Relaxed structures from a DFT study of interstitial Pt in SnO2 (P42/mnm)

They can include metastable forms and reference structures, such as a clean host or a free molecule. Learned potentials proposed many of the starting structures, and made any amorphous part.

A periodic cell (O48PtSn24, charge +4), relaxed in r2SCAN:
73
Lattice="9.5187 0 0 0 9.5187 0 0 0 9.6027" pbc="T T T"
Pt 2.396 0.003 0.001
Sn 9.139 0.114 0
O 6.363 1.451 0
O 1.3 1.65 0
O 8.125 3.249 0
O 3.346 3.311 0
Sn 4.812 4.766 0
Sn 9.486 4.757 0
O 1.435 6.214 0
O 6.175 6.276 0
O 3.485 7.872 0.001
O 7.925 8.084 0
Sn 5.168 9.407 0
O 3.696 0.804 1.366
O 1.091 8.722 1.363
Sn 7.148 2.454 1.642
Sn 2.407 2.576 1.648
O 0.948 3.935 1.619
O 5.725 3.876 1.597
O 3.833 5.59 1.619
O 8.578 5.652 1.596
Sn 2.375 6.95 1.649
Sn 7.154 7.071 1.643
O 8.557 0.941 1.691
O 5.742 8.581 1.693
O 1.503 1.478 3.146
O 3.28 8.046 3.146
Sn 0.05 0.045 3.225
O 6.107 1.482 3.157
O 3.407 3.264 3.235
O 8.073 3.272 3.24
Sn 4.818 4.772 3.232
Sn 9.48 4.754 3.232
O 1.374 6.261 3.237
O 6.229 6.251 3.24
O 8.196 8.041 3.158
Sn 4.73 9.482 3.224
O 3.774 0.854 4.801
O 8.575 0.908 4.801
Sn 7.088 2.326 4.801
Sn 2.392 2.376 4.801
O 0.957 3.841 4.801
O 5.726 3.845 4.801
O 3.825 5.684 4.802
O 8.574 5.68 4.802
Sn 2.394 7.151 4.802
Sn 7.209 7.197 4.801
O 5.725 8.617 4.8
O 1.008 8.672 4.801
Sn 0.05 0.046 6.377
O 6.106 1.483 6.446
O 3.408 3.263 6.368
O 8.073 3.271 6.362
Sn 4.818 4.771 6.371
Sn 9.48 4.753 6.37
O 1.375 6.26 6.367
O 6.228 6.251 6.363
O 8.195 8.042 6.444
Sn 4.731 9.481 6.377
O 1.502 1.479 6.456
O 3.279 8.047 6.458
O 8.557 0.941 7.911
O 5.742 8.581 7.909
Sn 7.148 2.454 7.96
Sn 2.407 2.575 7.955
O 0.948 3.935 7.984
O 5.725 3.875 8.007
O 3.833 5.589 7.984
O 8.578 5.652 8.007
Sn 2.376 6.95 7.955
Sn 7.154 7.071 7.96
O 3.693 0.804 8.238
O 1.09 8.723 8.24

A periodic cell (O48PtSn24, charge +2), relaxed in r2SCAN:
73
Lattice="9.5187 0 0 0 9.5187 0 0 0 9.6027" pbc="T T T"
O 6.393 1.445 0.006
O 1.312 1.673 0.02
O 3.337 3.324 0.015
Sn 4.808 4.756 0.006
O 6.222 6.21 0.006
Sn 9.269 0.003 0.107
O 3.697 0.851 1.399
Sn 7.172 2.445 1.624
Sn 2.377 2.542 1.647
O 5.697 3.835 1.602
O 0.925 3.915 1.627
O 3.825 5.635 1.612
O 8.604 5.691 1.602
Sn 2.324 7.029 1.64
Sn 7.14 7.101 1.639
O 5.699 8.605 1.584
O 8.595 0.972 1.706
O 0.704 8.401 1.669
O 3.271 8.078 3.148
O 1.501 1.433 3.16
O 6.171 1.462 3.156
O 3.361 3.29 3.228
O 8.074 3.317 3.219
Sn 4.791 4.769 3.217
Sn 9.498 4.786 3.233
O 6.23 6.213 3.223
O 8.027 8.095 3.228
Sn 4.752 9.491 3.167
O 1.48 6.177 3.271
Sn 0.029 9.492 3.259
O 3.832 0.903 4.751
O 8.657 0.94 4.827
Sn 7.162 2.349 4.781
Sn 2.374 2.352 4.792
O 0.924 3.801 4.79
O 5.722 3.812 4.784
O 3.884 5.713 4.81
O 8.607 5.7 4.82
Sn 2.432 7.159 4.811
Sn 7.17 7.165 4.821
O 5.672 8.574 4.775
O 0.978 8.61 4.855
Sn 4.787 0.022 6.346
O 3.327 3.339 6.329
Sn 0.053 0.021 6.436
O 6.307 1.417 6.374
O 8.099 3.302 6.381
Sn 0.023 4.743 6.386
Sn 4.827 4.728 6.369
O 1.448 6.225 6.377
O 6.253 6.198 6.384
O 3.311 8.081 6.443
O 8.155 8.051 6.447
O 1.536 1.434 6.457
O 4.114 1.121 7.933
O 5.735 8.542 7.899
O 8.626 0.906 8.02
Sn 7.188 2.412 7.964
Sn 2.49 2.483 7.96
O 5.722 3.822 8
O 0.986 3.878 7.992
O 3.883 5.599 7.975
O 8.629 5.677 7.998
Sn 2.432 6.973 7.958
Sn 7.157 7.071 7.98
O 1.11 8.664 8.201
Sn 5.059 9.511 9.496
Pt 2.401 -0.001 9.601
O 8.104 3.306 9.596
Sn 0.002 4.759 9.595
O 1.469 6.192 9.587
O 3.493 7.844 9.583
O 7.939 8.067 9.6

A periodic cell (O48PtSn24, charge +3, atomic moments summing to 0.9 μB), relaxed in r2SCAN:
73
Lattice="9.5187 0 0 0 9.5187 0 0 0 9.6027" pbc="T T T"
Pt 2.39 0.004 0
O 6.345 1.479 0.001
O 8.13 3.26 0.001
Sn 4.804 4.764 0
Sn 9.495 4.764 0.001
O 1.431 6.224 0.006
O 6.171 6.267 -0.001
O 3.489 7.861 0.008
Sn 5.109 9.464 0.04
O 1.079 8.694 1.397
O 3.867 0.926 1.53
O 8.561 0.911 1.647
Sn 7.164 2.442 1.64
Sn 2.432 2.539 1.649
O 0.974 3.932 1.613
O 5.733 3.872 1.601
O 3.827 5.58 1.621
O 8.572 5.643 1.599
Sn 2.391 6.97 1.646
Sn 7.151 7.077 1.634
O 5.763 8.59 1.691
O 1.488 1.48 3.148
Sn 0.045 0.03 3.202
Sn 4.743 -0.001 3.227
O 6.166 1.484 3.187
O 8.101 3.267 3.233
Sn 4.815 4.758 3.233
Sn 9.499 4.754 3.225
O 6.214 6.249 3.23
O 1.386 6.262 3.231
O 3.307 8.044 3.151
O 8.183 8.03 3.162
O 3.385 3.281 3.255
O 3.776 0.863 4.821
O 8.588 0.9 4.796
Sn 7.115 2.334 4.809
Sn 2.375 2.365 4.808
O 0.953 3.843 4.804
O 5.739 3.852 4.809
O 3.829 5.681 4.8
O 8.561 5.672 4.793
Sn 2.41 7.158 4.795
Sn 7.184 7.188 4.794
O 5.713 8.625 4.806
O 1.008 8.662 4.782
O 1.396 6.243 6.347
Sn 0.039 0.007 6.376
O 6.118 1.492 6.442
O 3.397 3.263 6.372
O 8.086 3.274 6.371
Sn 4.802 4.77 6.378
Sn 9.482 4.766 6.37
O 6.199 6.257 6.371
O 8.135 8.04 6.415
Sn 4.736 9.493 6.399
O 1.476 1.481 6.452
O 3.293 8.044 6.456
O 8.539 0.937 7.911
Sn 7.152 2.449 7.968
Sn 2.393 2.558 7.957
O 0.955 3.947 7.982
O 5.728 3.881 8.005
O 3.808 5.595 7.989
O 8.566 5.653 8.002
Sn 2.347 6.985 7.954
Sn 7.139 7.085 7.963
O 5.74 8.615 7.957
O 0.916 8.599 8.072
O 3.703 0.831 8.207
Sn 9.189 0.064 9.563
O 1.291 1.666 9.594
O 3.351 3.302 9.599
O 7.963 8.042 9.601

A periodic cell (O96PtSn48, charge +4), relaxed in r2SCAN:
145
Lattice="-9.5187 -9.5187 0 9.5187 -9.5187 0 0 -9.5187 9.6027" pbc="T T T"
O 1.272 -17.404 0
O -1.413 -15.783 0
O 3.299 -15.722 0
Sn -0.027 -14.254 0
Sn 4.765 -14.25 0
O -3.348 -12.774 0
O 1.436 -12.824 0
O -6.031 -11.152 0
O 3.319 -10.997 0
O -1.568 -10.901 0
Sn -4.351 -9.615 0
Pt -7.138 -9.518 0
Sn -0.018 -9.495 0
Sn 4.774 -9.541 0
Sn 9.114 -9.422 0
O 6.322 -8.134 0
O -3.281 -7.988 0
O 1.438 -8.04 0
O -1.452 -6.211 0
O 3.322 -6.214 0
Sn -0.007 -4.786 0
Sn 4.785 -4.785 0
O -3.308 -3.307 0
O 1.459 -3.314 0
O -1.48 -1.528 0
O -8.426 -10.326 1.368
O -5.852 -8.709 1.368
Sn -2.406 -16.621 1.622
O -3.814 -15.183 1.599
O 0.899 -15.143 1.614
O -5.66 -13.414 1.614
O -0.947 -13.373 1.599
O 3.803 -13.383 1.609
Sn -2.355 -11.936 1.622
Sn 2.364 -11.896 1.591
Sn 7.118 -11.943 1.619
O 5.713 -10.45 1.603
O 0.902 -10.445 1.581
O -0.956 -8.587 1.603
O 3.854 -8.593 1.582
Sn -2.36 -7.093 1.619
Sn 2.394 -7.141 1.591
O -3.839 -5.67 1.598
O 0.955 -5.654 1.609
O -0.921 -3.847 1.598
O -0.948 -18.099 1.692
Sn 2.377 -16.467 1.655
Sn -7.136 -12.087 1.655
O -3.812 -10.456 1.692
O -1.363 -20.506 3.155
O -3.331 -17.572 3.204
O 1.492 -17.574 3.159
O 3.367 -15.761 3.237
O -6.19 -15.75 3.199
O -1.457 -15.741 3.218
Sn -4.731 -14.299 3.227
Sn -0.03 -14.257 3.227
Sn 4.774 -14.249 3.207
O -8.127 -12.794 3.237
O -3.303 -12.816 3.218
O 1.428 -12.806 3.198
O 6.222 -12.806 3.222
O -6.252 -10.982 3.16
O -1.431 -10.984 3.204
O 3.307 -10.979 3.185
Sn 0.002 -9.512 3.178
Sn 4.755 -9.526 3.178
O 1.45 -8.058 3.186
O -3.398 -8.048 3.155
O -1.464 -6.231 3.223
Sn -0.016 -4.787 3.207
Sn 0.024 -18.999 3.252
Sn -4.785 -9.556 3.252
Sn -2.349 -21.393 4.795
Sn 2.381 -21.412 4.83
O 0.96 -19.924 4.802
O 3.797 -18.151 4.802
O -0.941 -18.118 4.823
Sn -2.412 -16.681 4.808
Sn 2.377 -16.663 4.83
Sn 7.107 -16.681 4.795
O -8.585 -15.203 4.809
O -3.824 -15.2 4.82
O 0.934 -15.203 4.794
O 5.694 -15.2 4.783
O -5.695 -13.352 4.794
O -0.937 -13.356 4.82
O 3.824 -13.352 4.809
O 8.582 -13.356 4.782
Sn -2.349 -11.874 4.808
Sn 2.38 -11.893 4.773
O -3.82 -10.438 4.823
O 0.96 -10.405 4.801
O 5.699 -10.438 4.78
O -0.941 -8.599 4.779
O 3.797 -8.633 4.801
Sn 2.377 -7.144 4.773
Sn -0.03 -23.776 6.375
O 1.428 -22.325 6.404
O -1.431 -20.503 6.399
O 3.307 -20.498 6.417
Sn -4.786 -19.075 6.351
Sn 0.002 -19.031 6.425
Sn 4.755 -19.044 6.425
O -3.397 -17.568 6.448
O 1.45 -17.577 6.417
O 6.188 -17.572 6.399
O -6.152 -15.761 6.365
O -1.464 -15.749 6.38
O 3.329 -15.75 6.404
O 8.061 -15.741 6.385
Sn -0.016 -14.306 6.396
Sn 4.788 -14.299 6.376
Sn -4.745 -14.25 6.396
O -3.297 -12.806 6.381
O 1.391 -12.794 6.366
O 6.215 -12.816 6.385
O -1.363 -10.988 6.448
O 3.266 -10.982 6.443
Sn 0.024 -9.48 6.351
O 1.491 -8.055 6.444
O -3.813 -19.976 7.91
O 8.57 -18.1 7.911
Sn -7.142 -16.468 7.947
Sn 2.382 -12.087 7.948
O 0.899 -24.662 7.988
O -0.947 -22.891 8.004
O 3.803 -22.902 7.994
Sn -2.355 -21.455 7.981
Sn 2.364 -21.415 8.012
O 0.902 -19.963 8.021
O 5.713 -19.969 8
O -0.956 -18.105 8
O 3.854 -18.112 8.021
Sn 2.393 -16.66 8.012
Sn -2.36 -16.611 7.983
Sn 7.112 -16.621 7.981
O -3.84 -15.188 8.004
O 0.955 -15.173 7.994
O 5.705 -15.184 8.004
O -0.921 -13.366 8.005
O 3.858 -13.413 7.989
Sn -2.401 -11.943 7.984
O -5.851 -18.229 8.234
O 1.094 -10.326 8.236

A periodic cell (O96PtSn48, charge +2), relaxed in r2SCAN:
145
Lattice="-9.5187 -9.5187 0 9.5187 -9.5187 0 0 -9.5187 9.6027" pbc="T T T"
O 1.284 -17.37 0.018
O -1.438 -15.748 0.001
O 3.309 -15.717 0.016
O 1.452 -12.828 0.001
Sn -0.003 -9.51 0.005
O 1.45 -8.054 0
O 6.263 -8.1 0.005
O -3.211 -8.02 0
Sn -0.011 -4.771 0.001
Sn 4.772 -4.778 0.004
O -3.301 -3.33 0.007
Sn 9.243 -9.528 0.096
O -5.857 -8.675 1.411
Sn -2.401 -16.622 1.611
Sn 2.346 -16.5 1.649
O -3.832 -15.185 1.603
O 0.9 -15.128 1.621
O -5.699 -13.378 1.602
O 3.819 -13.378 1.605
O -0.937 -13.337 1.59
Sn -7.216 -12.011 1.645
Sn -2.378 -11.899 1.602
Sn 2.379 -11.899 1.595
Sn 7.113 -11.942 1.635
O 5.686 -10.462 1.59
O -3.839 -10.412 1.592
O 0.918 -10.449 1.595
O -0.922 -8.585 1.611
O 3.849 -8.588 1.582
Sn -2.346 -7.108 1.613
Sn 2.387 -7.137 1.594
O -3.845 -5.7 1.599
O 0.926 -5.678 1.604
O -0.923 -3.844 1.614
O -0.956 -18.08 1.69
O -8.824 -10.628 1.673
O -1.514 -20.485 3.229
O -3.308 -17.571 3.198
O 1.468 -17.599 3.168
O 3.329 -15.754 3.234
O -6.21 -15.726 3.191
O -1.458 -15.702 3.197
Sn -4.755 -14.268 3.207
Sn 4.761 -14.281 3.204
Sn -0.027 -14.227 3.217
O 6.208 -12.854 3.221
O -3.311 -12.794 3.198
O 1.452 -12.801 3.208
O -6.272 -10.969 3.162
O -1.451 -10.956 3.195
O 3.314 -10.969 3.183
Sn -4.793 -9.552 3.195
Sn 0.016 -9.519 3.198
Sn 4.771 -9.517 3.173
O -3.365 -8.067 3.16
O 1.458 -8.065 3.189
O -1.465 -6.235 3.225
Sn -0.013 -4.788 3.215
Sn -0.015 -19.063 3.259
O -8.063 -12.879 3.263
Sn 2.377 -21.418 4.827
O 0.931 -19.967 4.833
O -0.905 -18.096 4.82
O 3.812 -18.137 4.779
Sn 2.348 -16.683 4.816
Sn -2.368 -16.645 4.782
O -3.825 -15.189 4.796
O 0.92 -15.198 4.786
O 5.686 -15.236 4.785
O 3.84 -13.362 4.814
O 8.585 -13.372 4.804
O -5.665 -13.32 4.793
O -0.926 -13.324 4.815
Sn -2.361 -11.862 4.798
Sn 2.412 -11.877 4.783
Sn 7.128 -11.915 4.817
O 5.666 -10.464 4.78
O -3.841 -10.44 4.796
O 0.949 -10.423 4.822
O -0.918 -8.601 4.805
O 3.83 -8.593 4.767
Sn -2.397 -7.178 4.803
Sn 2.383 -7.143 4.775
O 0.908 -5.722 4.807
Sn -4.743 -19.015 6.34
O -6.213 -15.68 6.338
Sn -0.002 -23.811 6.391
O 1.451 -22.353 6.41
O -1.451 -20.508 6.402
O 3.302 -20.494 6.412
Sn -0.01 -19.045 6.427
Sn 4.745 -19.041 6.403
O -3.243 -17.594 6.371
O 1.446 -17.592 6.417
O 6.212 -17.603 6.405
O 3.308 -15.758 6.391
O 8.071 -15.766 6.403
O -1.449 -15.706 6.379
Sn -4.742 -14.255 6.386
Sn 0 -14.28 6.396
Sn 4.787 -14.333 6.383
O 6.217 -12.858 6.403
O -3.293 -12.806 6.375
O 1.431 -12.806 6.365
O -1.394 -10.973 6.44
O 3.292 -10.96 6.431
Sn 0.034 -9.488 6.405
O 1.515 -8.073 6.44
O -3.804 -19.999 7.911
O -5.451 -17.931 7.927
O 0.941 -24.701 7.997
O -0.927 -22.894 7.996
O 3.835 -22.881 7.995
Sn -2.357 -21.456 7.988
Sn 2.374 -21.423 8.006
O 0.912 -19.973 8.019
O 5.683 -19.974 7.99
O -0.925 -18.098 8.009
O 3.842 -18.111 8.005
O 8.598 -18.148 8.009
Sn 2.382 -16.662 8.004
Sn 7.138 -16.661 7.999
Sn -2.352 -16.618 7.967
Sn -7.059 -16.548 7.955
O -3.834 -15.199 7.987
O 0.941 -15.182 7.995
O 5.698 -15.222 8.01
O 3.859 -13.432 7.979
O -0.913 -13.341 8.001
Sn 2.413 -12.059 7.95
Sn -2.412 -11.933 7.987
O 1.097 -10.366 8.187
Sn -4.483 -19.031 9.505
Sn -0.012 -23.782 9.595
O -3.32 -22.33 9.599
O -6.045 -20.706 9.582
O -1.504 -20.46 9.595
O 3.31 -20.506 9.6
O 7.974 -20.541 9.601
Pt -7.14 -19.038 9.6
Sn 4.763 -19.05 9.594
O -1.456 -15.712 9.595
O 3.309 -15.733 9.599
Sn -4.747 -14.27 9.598
O 1.451 -12.841 9.585

A periodic cell (O96PtSn48, charge +3, atomic moments summing to 0.9 μB), relaxed in r2SCAN:
145
Lattice="-9.5187 -9.5187 0 9.5187 -9.5187 0 0 -9.5187 9.6027" pbc="T T T"
Sn -0.021 -14.26 0.003
Sn 4.767 -14.261 0.001
O -3.338 -12.786 0.002
O -6.034 -11.171 0.008
O 3.318 -10.991 0.001
O -1.532 -10.932 0.002
Sn -4.414 -9.573 0.037
Pt -7.141 -9.519 0
Sn 4.773 -9.532 0.002
O -3.252 -8.002 0.001
O 1.441 -8.047 -0.001
O -1.453 -6.201 0.002
O 3.315 -6.215 0.002
Sn -0.009 -4.777 0
O 1.454 -3.315 0.006
O -1.508 -1.519 0
O -8.444 -10.353 1.398
O -5.669 -8.587 1.535
Sn -2.398 -16.633 1.615
O -3.819 -15.195 1.598
O 0.918 -15.156 1.611
O -5.664 -13.423 1.618
O -0.939 -13.377 1.602
O 3.819 -13.372 1.606
Sn -2.355 -11.938 1.62
Sn 2.369 -11.898 1.594
Sn 7.114 -11.939 1.616
O 5.703 -10.452 1.61
O 0.909 -10.448 1.583
O -0.944 -8.586 1.603
O 3.847 -8.594 1.589
Sn -2.353 -7.095 1.624
Sn 2.386 -7.144 1.596
O -3.84 -5.678 1.606
O 0.946 -5.661 1.606
O -0.918 -3.838 1.601
O -0.946 -18.121 1.65
Sn 2.41 -16.5 1.652
Sn -7.127 -12.071 1.651
O -3.797 -10.463 1.688
O -1.38 -20.502 3.159
Sn 0.03 -19.008 3.223
O -3.323 -17.582 3.203
O 1.495 -17.577 3.16
O -6.2 -15.752 3.204
O -1.453 -15.751 3.213
Sn -4.734 -14.31 3.225
Sn -0.02 -14.27 3.222
Sn 4.774 -14.253 3.21
O -8.106 -12.805 3.236
O -3.303 -12.833 3.212
O 1.44 -12.82 3.196
O 6.222 -12.807 3.223
O -6.243 -10.978 3.163
O -1.436 -10.989 3.205
O 3.307 -10.977 3.189
Sn -4.781 -9.521 3.239
Sn -0.001 -9.52 3.18
Sn 4.75 -9.522 3.189
O -3.337 -8.052 3.185
O 1.449 -8.066 3.189
O -1.454 -6.214 3.224
Sn -0.008 -4.775 3.206
O 3.337 -15.722 3.251
Sn -2.356 -21.389 4.798
Sn 2.394 -21.406 4.823
O -3.829 -19.955 4.794
O 0.953 -19.935 4.79
O -0.932 -18.122 4.809
O 3.811 -18.13 4.812
Sn -2.404 -16.687 4.805
Sn 2.377 -16.662 4.829
O -8.592 -15.202 4.81
O -3.828 -15.215 4.819
O 0.919 -15.22 4.795
O 5.697 -15.196 4.791
O -5.687 -13.355 4.793
O -0.939 -13.361 4.812
O 3.839 -13.338 4.808
O 8.586 -13.342 4.784
Sn -2.37 -11.887 4.799
Sn 2.381 -11.896 4.774
O -3.837 -10.441 4.814
O 0.947 -10.428 4.791
O -0.923 -8.598 4.789
O 3.805 -8.623 4.813
Sn -2.391 -7.152 4.804
Sn 2.364 -7.151 4.78
Sn -0.027 -23.766 6.378
O 1.439 -22.324 6.399
O -1.438 -20.494 6.401
O 3.309 -20.492 6.415
Sn -4.791 -19.068 6.38
Sn 0.008 -19.036 6.414
Sn 4.759 -19.037 6.423
O -3.381 -17.574 6.444
O 1.451 -17.581 6.414
O 6.194 -17.568 6.398
O -6.172 -15.753 6.367
O -1.464 -15.75 6.38
O 3.318 -15.738 6.407
O 8.061 -15.724 6.39
Sn -4.752 -14.264 6.397
Sn -0.016 -14.305 6.392
Sn 4.778 -14.287 6.382
O -3.306 -12.825 6.38
O 1.421 -12.835 6.352
O 6.211 -12.807 6.391
O -1.424 -10.987 6.418
O 3.263 -10.981 6.443
Sn 0.02 -9.519 6.364
O 1.482 -8.061 6.44
O 8.555 -18.094 7.914
O 0.904 -24.654 7.985
O -0.943 -22.881 8.005
O 3.812 -22.896 7.997
Sn -2.363 -21.443 7.988
Sn 2.372 -21.414 8.008
O -3.815 -19.954 7.953
O 0.911 -19.964 8.014
O 5.703 -19.971 8.001
O -0.944 -18.106 7.992
O 3.849 -18.109 8.02
Sn 2.389 -16.659 8.008
Sn -2.356 -16.618 7.987
Sn 7.113 -16.619 7.982
Sn -7.152 -16.486 7.952
O -3.843 -15.201 8.003
O 0.939 -15.185 7.997
O 5.697 -15.181 8.001
O -0.92 -13.361 7.997
O 3.84 -13.402 7.992
Sn 2.348 -12.057 7.951
Sn -2.407 -11.943 7.979
O 0.908 -10.453 8.068
O -5.836 -18.205 8.206
O 1.272 -26.904 9.595
O -1.423 -25.29 9.601
O 3.305 -25.242 9.597
O 1.443 -22.343 9.601
Sn -0.015 -19.024 9.602
Sn 9.17 -18.983 9.566
O 6.291 -17.626 9.601
Sn 4.778 -14.298 9.601
O -3.307 -12.838 9.601

A periodic cell (O48PtSn24, charge +4), relaxed in HSE06:
73
Lattice="9.5187 0 0 0 9.5187 0 0 0 9.6027" pbc="T T T"
Pt 2.395 0.002 0.001
Sn 9.146 0.097 0
O 6.354 1.459 0
O 1.313 1.633 0
O 3.333 3.311 0
O 8.116 3.258 0
Sn 4.813 4.76 0
Sn 9.488 4.764 0
O 1.45 6.214 0
O 6.185 6.267 0
O 3.471 7.89 0.001
O 7.941 8.069 0
Sn 5.156 9.426 0
O 3.674 0.79 1.352
O 1.111 8.735 1.35
Sn 7.146 2.457 1.64
Sn 2.396 2.573 1.645
O 0.941 3.932 1.617
O 5.717 3.873 1.6
O 3.841 5.592 1.617
O 8.585 5.654 1.598
Sn 2.387 6.952 1.645
Sn 7.155 7.068 1.64
O 8.56 0.934 1.677
O 5.74 8.59 1.679
O 1.497 1.485 3.15
Sn 0.042 0.053 3.226
O 6.113 1.479 3.158
O 3.392 3.266 3.229
O 8.066 3.273 3.237
Sn 4.816 4.772 3.233
Sn 9.484 4.754 3.232
O 1.39 6.26 3.229
O 6.235 6.252 3.238
O 3.285 8.04 3.151
O 8.188 8.045 3.158
Sn 4.738 9.473 3.226
O 3.786 0.851 4.801
O 8.578 0.913 4.801
Sn 7.085 2.331 4.801
Sn 2.39 2.374 4.801
O 0.951 3.842 4.802
O 5.717 3.846 4.801
O 3.83 5.684 4.801
O 8.584 5.679 4.802
Sn 2.392 7.152 4.802
Sn 7.215 7.194 4.801
O 5.723 8.612 4.801
O 0.995 8.675 4.801
Sn 0.042 0.052 6.377
O 6.113 1.48 6.445
O 3.392 3.265 6.374
O 8.066 3.272 6.365
Sn 4.816 4.772 6.37
Sn 9.485 4.753 6.371
O 1.39 6.26 6.375
O 6.235 6.252 6.365
O 8.188 8.046 6.445
Sn 4.739 9.473 6.376
O 1.496 1.486 6.452
O 3.284 8.04 6.453
O 8.56 0.934 7.925
O 5.74 8.591 7.924
Sn 7.146 2.457 7.963
Sn 2.396 2.573 7.958
O 0.941 3.932 7.986
O 5.717 3.873 8.004
O 3.841 5.592 7.986
O 8.585 5.653 8.004
Sn 2.388 6.952 7.958
Sn 7.154 7.068 7.962
O 3.672 0.79 8.252
O 1.11 8.735 8.254

A periodic cell (O48PtSn24, charge +3, net moment 1 μB), relaxed in HSE06:
73
Lattice="9.5187 0 0 0 9.5187 0 0 0 9.6027" pbc="T T T"
Pt 2.391 0.003 0
O 6.342 1.479 0.001
O 8.117 3.272 0.001
Sn 4.803 4.76 -0.001
Sn 9.497 4.766 0.001
O 1.446 6.219 0.003
O 3.47 7.875 0.008
Sn 5.11 9.469 0.04
O 1.092 8.707 1.38
O 3.856 0.913 1.525
O 8.569 0.912 1.637
Sn 7.161 2.446 1.639
Sn 2.426 2.542 1.649
O 0.963 3.925 1.614
O 5.72 3.866 1.603
O 3.838 5.585 1.621
O 8.585 5.65 1.6
Sn 2.398 6.968 1.642
Sn 7.151 7.071 1.633
O 5.754 8.588 1.68
Sn 0.042 0.036 3.202
O 1.492 1.483 3.151
O 6.175 1.48 3.187
O 3.371 3.286 3.25
O 8.09 3.274 3.23
Sn 4.815 4.759 3.235
Sn 9.502 4.755 3.225
O 6.227 6.245 3.229
O 1.403 6.257 3.224
O 3.303 8.041 3.154
O 8.174 8.037 3.161
Sn 4.745 9.515 3.226
O 3.79 0.867 4.823
O 8.597 0.906 4.796
Sn 7.115 2.338 4.808
Sn 2.377 2.367 4.809
O 0.945 3.841 4.804
O 5.726 3.849 4.809
O 3.836 5.685 4.799
O 8.575 5.676 4.793
Sn 2.405 7.159 4.794
Sn 7.186 7.186 4.795
O 5.705 8.619 4.807
O 0.992 8.659 4.78
Sn 0.037 0.01 6.377
O 1.479 1.484 6.449
O 6.127 1.488 6.442
O 3.379 3.268 6.379
O 8.074 3.281 6.373
Sn 4.798 4.77 6.377
Sn 9.486 4.766 6.369
O 1.411 6.24 6.353
O 6.21 6.251 6.373
O 8.126 8.045 6.416
Sn 4.741 9.488 6.4
O 3.291 8.042 6.452
O 8.547 0.937 7.923
Sn 7.15 2.454 7.97
Sn 2.384 2.557 7.961
O 0.944 3.94 7.982
O 5.715 3.875 8.003
O 3.818 5.6 7.989
O 8.58 5.659 8
Sn 2.357 6.983 7.954
Sn 7.14 7.079 7.964
O 5.732 8.613 7.966
O 0.927 8.612 8.078
O 3.69 0.818 8.223
Sn 9.19 0.056 9.563
O 1.311 1.651 9.595
O 3.336 3.306 9.6
O 6.184 6.253 9.601
O 7.961 8.044 9.602

A periodic cell (O48PtSn24, charge +2), relaxed in HSE06:
73
Lattice="9.5187 0 0 0 9.5187 0 0 0 9.6027" pbc="T T T"
O 6.381 1.456 0.004
O 1.333 1.66 0.018
O 3.336 3.321 0.011
Sn 4.809 4.755 0.005
O 6.225 6.212 0.005
Pt 2.404 9.517 0
Sn 9.269 9.515 0.102
O 3.688 0.837 1.387
Sn 7.171 2.444 1.626
Sn 2.374 2.538 1.64
O 5.7 3.84 1.601
O 0.927 3.917 1.627
O 3.829 5.633 1.61
O 8.607 5.686 1.606
Sn 2.326 7.028 1.644
Sn 7.141 7.098 1.638
O 5.702 8.616 1.583
O 8.591 0.961 1.692
O 0.719 8.422 1.671
O 1.497 1.447 3.162
O 6.174 1.465 3.158
O 3.354 3.288 3.218
O 8.071 3.309 3.221
Sn 4.788 4.768 3.214
Sn 9.501 4.78 3.235
O 6.229 6.217 3.219
O 3.276 8.069 3.151
O 8.03 8.085 3.226
Sn 4.754 9.491 3.17
O 1.478 6.184 3.269
Sn 0.026 9.496 3.256
O 3.835 0.9 4.75
O 8.652 0.932 4.827
Sn 2.378 2.357 4.79
Sn 7.157 2.352 4.786
O 0.926 3.809 4.796
O 5.719 3.821 4.784
O 3.883 5.705 4.807
O 8.609 5.693 4.82
Sn 2.431 7.158 4.814
Sn 7.171 7.163 4.817
O 5.676 8.582 4.776
O 0.975 8.614 4.854
Sn 4.784 0.018 6.348
O 3.331 3.331 6.334
Sn 0.056 0.023 6.433
O 6.299 1.428 6.376
O 8.099 3.297 6.384
Sn 0.022 4.745 6.389
Sn 4.827 4.735 6.368
O 1.456 6.226 6.385
O 6.256 6.205 6.382
O 8.154 8.049 6.445
O 3.314 8.066 6.441
O 1.533 1.446 6.451
O 4.092 1.094 7.932
O 5.737 8.553 7.912
O 8.626 0.898 8.02
Sn 7.186 2.415 7.964
Sn 2.483 2.487 7.958
O 5.72 3.827 7.997
O 0.98 3.881 7.993
O 3.883 5.598 7.977
O 8.628 5.673 8.001
Sn 2.435 6.975 7.964
Sn 7.158 7.07 7.978
O 1.122 8.678 8.214
Sn 5.059 0 9.5
O 8.102 3.302 9.597
Sn 0 4.759 9.598
O 1.472 6.194 9.592
O 3.475 7.855 9.585
O 7.949 8.057 9.6
